Crystal record: TaSbMo2O11 (R3m)

TaSbMo2O11 was modelled from TaNbMo2O11 (R3m; itself made from Ta2Mo2O11 by substitution) by replacing Nb by Sb.

Method
Structure relaxed by PBE+D3(BJ) in the program GPAW. Also run on that structure: the hybrid HSE06 (VASP). Relaxed separately: the machine-learned potential PET-OMat-S+D3(BJ).

Computing times, on virtual CPUs of a shared server
Method | k-points | One run
PBE+D3(BJ) (GPAW) | 5×5×5 | 8.7 min on 8 CPUs
r2SCAN+rVV10 (VASP) | 5×5×5 | not given
HSE06 (VASP) | 3×3×3 | not given
PET-OMat-S+D3(BJ) | n/a | under 1 s on 1 CPU
One run is the wall time to compute the 15-atom cell from scratch, at fixed geometry with those k-points, plus any analysis of its bands, orbitals and charges, which differs between methods.

The HSE06 k-mesh misses a band edge, which was reached by a step of 0.15 eV along the PBE+D3(BJ) bands. In PBE+D3(BJ), the valence edge lies off the points of symmetry and was only roughly located, which at times puts the hole mass 10% or more off.

Structure
{"space_group": "R3m (No. 160, hexagonal axes)", "abc_angstrom": [5.654, 5.654, 25.167], "angles": [90, 90, 120], "sites": [["O", "9b", 0.0095, 0.5047, 0.2425], ["O", "9b", 0.1732, 0.3464, 0.0908], ["O", "3a", 0, 0, 0.1806], ["O", "3a", 0, 0, 0.8174], ["O", "9b", 0.5005, 0.001, 0.0005], ["Sb", "3a", 0, 0, 0.3737], ["Mo", "3a", 0, 0, 0.1134], ["Mo", "3a", 0, 0, 0.8853], ["Ta", "3a", 0, 0, 0.6281]]}

Stability
At 0 K, PET-OMat-S+D3(BJ) finds it unstable, with imaginary vibration at the zone centre (down to 58i cm⁻¹).

Properties
Property | Method and value
Band gap (eV) | PBE+D3(BJ) gives 2.87, HSE06 gives 4.39
Formation energy (eV/atom) | PBE+D3(BJ) gives −2.001
Volume per atom (Å³) | PBE+D3(BJ) gives 15.48, PET-OMat-S+D3(BJ) gives 15.58
Harmonic-mean hole mass (m_e) | PBE+D3(BJ) gives 2.49

In PBE+D3(BJ) the gap is indirect; the valence edge is mainly O p.